Relaxed structures: CoPtCu4

Films of CoPtCu4 were cut with (10-10) or (11-20) faces. Each has the bulk's composition, and bare surfaces. The in-plane lattice was held at the bulk's, and all atoms relaxed.

The (10-10) surface of CoPtCu4 (P-3m1), 13.5 Å film, spin-polarized, relaxed in r2SCAN:
36
Lattice="2.6041 0 0 0 12.5652 0 0 0 25.7134" pbc="T T F"
Cu 0 8.262 6.691
Cu 0 1.762 6.856
Pt 1.302 6.065 7
Co 1.302 12.426 7.736
Cu 0 3.974 7.934
Cu 0 10.358 8.05
Cu 1.302 8.38 8.763
Cu 1.302 2.03 8.929
Pt 0 6.18 9.359
Co 0 12.499 9.722
Cu 1.302 10.439 10.249
Cu 1.302 4.045 10.268
Cu 0 8.43 10.953
Cu 0 2.047 11.107
Pt 1.302 6.255 11.69
Co 1.302 12.548 11.819
Cu 0 10.48 12.425
Cu 0 4.089 12.527
Cu 1.302 8.476 13.186
Cu 1.302 2.085 13.289
Co 0 0.018 13.894
Pt 0 6.31 14.023
Cu 1.302 10.519 14.606
Cu 1.302 4.136 14.76
Cu 0 8.52 15.446
Cu 0 2.126 15.464
Co 1.302 0.067 15.991
Pt 1.302 6.385 16.354
Cu 0 10.536 16.784
Cu 0 4.186 16.95
Cu 1.302 2.207 17.664
Cu 1.302 8.592 17.779
Co 0 0.139 17.978
Pt 0 6.5 18.713
Cu 1.302 10.804 18.858
Cu 1.302 4.303 19.023

The (10-10) surface of CoPtCu4 (P-3m1), 13.5 Å film, spin-polarized, relaxed in PBEsol:
36
Lattice="2.5906 0 0 0 12.4303 0 0 0 25.7134" pbc="T T F"
Cu 0 8.21 6.704
Cu 0 1.722 6.895
Pt 1.295 6.025 7.025
Co 1.295 12.284 7.763
Cu 0 3.936 7.942
Cu 0 10.276 8.068
Cu 1.295 8.309 8.78
Cu 1.295 2.006 8.955
Pt 0 6.126 9.373
Co 0 12.387 9.725
Cu 1.295 4.006 10.278
Cu 1.295 10.365 10.268
Cu 0 8.36 10.961
Cu 0 2.015 11.117
Pt 1.295 6.194 11.695
Co 1.295 12.419 11.816
Cu 0 10.393 12.433
Cu 0 4.04 12.529
Cu 1.295 8.391 13.184
Cu 1.295 2.037 13.28
Co 0 0.011 13.898
Pt 0 6.236 14.019
Cu 1.295 10.416 14.596
Cu 1.295 4.071 14.752
Cu 0 2.065 15.446
Cu 0 8.424 15.436
Co 1.295 0.043 15.988
Pt 1.295 6.304 16.34
Cu 0 10.425 16.759
Cu 0 4.122 16.934
Cu 1.295 2.155 17.645
Cu 1.295 8.494 17.771
Co 0 0.146 17.95
Pt 0 6.405 18.688
Cu 1.295 10.708 18.818
Cu 1.295 4.22 19.009

The (11-20) surface of CoPtCu4 (P-3m1), 7.8 Å film, spin-polarized, relaxed in r2SCAN:
36
Lattice="12.5652 0 0 0 4.5105 0 0 0 19.4765" pbc="T T F"
Pt 6.283 2.255 6.341
Cu 4.105 0.768 6.595
Cu 8.46 3.743 6.595
Cu 10.534 0.737 6.711
Cu 2.031 3.773 6.711
Co 0 2.255 6.881
Pt 6.283 0 7.66
Cu 8.445 1.503 7.718
Cu 4.12 3.007 7.718
Cu 2.108 1.483 7.819
Cu 10.457 3.027 7.819
Co 0 0 7.927
Pt 6.283 2.255 9.018
Cu 4.126 0.707 9.108
Cu 10.464 0.797 9.134
Co 0 2.255 9.15
Cu 2.101 3.713 9.134
Cu 8.439 3.803 9.108
Co 0 0 10.327
Cu 2.101 1.458 10.343
Cu 10.464 3.053 10.343
Cu 8.439 1.548 10.368
Cu 4.126 2.962 10.368
Pt 6.283 0 10.459
Co 0 2.255 11.549
Cu 10.457 0.772 11.658
Cu 2.108 3.738 11.658
Cu 4.12 0.752 11.759
Pt 6.283 2.255 11.817
Cu 8.445 3.758 11.759
Co 0 0 12.595
Cu 2.031 1.518 12.766
Cu 10.534 2.992 12.766
Cu 8.46 1.488 12.882
Cu 4.105 3.023 12.882
Pt 6.283 0 13.136

The (11-20) surface of CoPtCu4 (P-3m1), 7.8 Å film, spin-polarized, relaxed in PBEsol:
36
Lattice="12.4303 0 0 0 4.4871 0 0 0 19.4765" pbc="T T F"
Pt 6.215 2.244 6.356
Cu 4.053 0.746 6.595
Cu 8.377 3.741 6.595
Cu 10.44 0.761 6.712
Cu 1.991 3.726 6.712
Co 0 2.244 6.949
Pt 6.215 0 7.676
Cu 8.361 1.512 7.723
Cu 4.069 2.975 7.723
Cu 2.074 1.442 7.835
Cu 10.356 3.045 7.835
Co 0 0 7.908
Pt 6.215 2.244 9.023
Cu 4.074 0.688 9.111
Cu 10.372 0.818 9.126
Cu 2.058 3.669 9.126
Cu 8.356 3.799 9.111
Co 0 2.244 9.183
Co 0 0 10.293
Cu 2.058 1.426 10.35
Cu 8.356 1.555 10.365
Cu 4.074 2.932 10.365
Cu 10.372 3.061 10.35
Pt 6.215 0 10.453
Cu 10.356 0.801 11.642
Co 0 2.244 11.568
Cu 2.074 3.686 11.642
Cu 4.069 0.731 11.753
Pt 6.215 2.244 11.8
Cu 8.361 3.756 11.753
Co 0 0 12.528
Cu 1.991 1.482 12.765
Cu 10.44 3.005 12.765
Cu 8.377 1.498 12.881
Cu 4.053 2.989 12.881
Pt 6.215 0 13.121
